Hf2VSSe5 (P3m1)

Hf2VSSe5 was built from Hf2TiSSe5 (P3m1; itself made from HfSe2 by substitution) by replacing Ti by Sn, then replacing Sn by V.

How was it computed?
We optimised the atoms and lattice with plane-wave r2SCAN+rVV10 in our DFT code, keeping the symmetry. For comparison we relaxed it with rVV10 (our DFT code).

Computing times, on virtual CPUs of a shared Intel Xeon server
Method | k-points | One run
r2SCAN+rVV10 (our DFT code) | 10×10×2 | 2 min on 4 CPUs
r2SCAN+rVV10 (VASP) | 10×10×2 | not given
rVV10 (our DFT code) | 10×10×2 | 2.7 min on 1 CPU
HSE06 (our DFT code) | 10×10×2 | 2.7 min on 16 CPUs
PBEsol+DMFT (w2dynamics) | 10×10×2 | not given
One run is the wall time to compute the 9-atom cell from scratch, at fixed geometry with those k-points, plus any analysis of its bands, orbitals and charges, which differs between methods. DMFT's k-points and times are for primitive cells, which can have fewer atoms, and one run covers its bands and all the iterations of its loop.

A machine-learned potential finds that this structure, once disturbed, distorts and gains at least 8 meV per atom. r2SCAN+rVV10 tends to overstate a metal's moments. The formation energy's elemental references include the S8 molecule. Bulk Hf2VSSe5 was computed with parallel spins. At its relaxed geometry under rVV10, the lower of two antiparallel starts ends within 15 meV per magnetic atom, so the true order is left open.

Where are the atoms?
data_Hf2VSSe5
_symmetry_space_group_name_H-M 'P3m1'
_symmetry_Int_Tables_number 156
_cell_length_a 3.64
_cell_length_b 3.64
_cell_length_c 18.232
_cell_angle_alpha 90
_cell_angle_beta 90
_cell_angle_gamma 120
loop_
_atom_site_label
_atom_site_fract_x
_atom_site_fract_y
_atom_site_fract_z
S1 0 0 0.913
V1 0.3333 0.6667 0.6691
Se1 0 0 0.2485
Se2 0.6667 0.3333 0.0796
Se3 0 0 0.5901
Se4 0.6667 0.3333 0.4247
Se5 0.6667 0.3333 0.7481
Hf1 0.3333 0.6667 0.9903
Hf2 0.3333 0.6667 0.3366

What does the calculation predict?
Method | Formation energy (eV/atom) | Spin moment per atom (μB) | Volume per atom (Å³) | Bulk modulus (GPa)
r2SCAN+rVV10 | −1.333 | 0.12 | 23.24 | n/a
rVV10 | −1.100 | 0.12 | 23.71 | 38

It has no band gap in r2SCAN+rVV10, and the states at the Fermi level are mainly V d and Se p. Dynamical mean-field theory (PBEsol+DMFT in w2dynamics; U = 4.9 eV and J = 0.64 eV on V d; a static U of 3 eV on S p and 3 eV on Se p) describes the paramagnet at 600 K. Such results depend on U and J, and some true Mott insulators stay metals. The paramagnet is a metal whose quasiparticles are damped, so its mass enhancement is rough. It has a mass enhancement of 2.0 and unscreened d moments of up to 1.1 μB.